Relaxed structures: TaO2F

In TaO2F, a fraction x of the Ta atoms was replaced by Sb. Every composition used one cell of 16 atoms with 4 of these sites, and the atoms and the lattice relaxed.

SbO2F (P42/mmc), relaxed in PBEsol (Quantum ESPRESSO):
{"group": "P4_2/mmc", "cell": {"a": 3.958, "c": 7.626}, "sites": [["F", "2c", 0, 0.5, 0], ["O", "2d", 0, 0.5, 0.5], ["O", "2e", 0, 0, 0.25], ["Sb", "2a", 0, 0, 0]]}
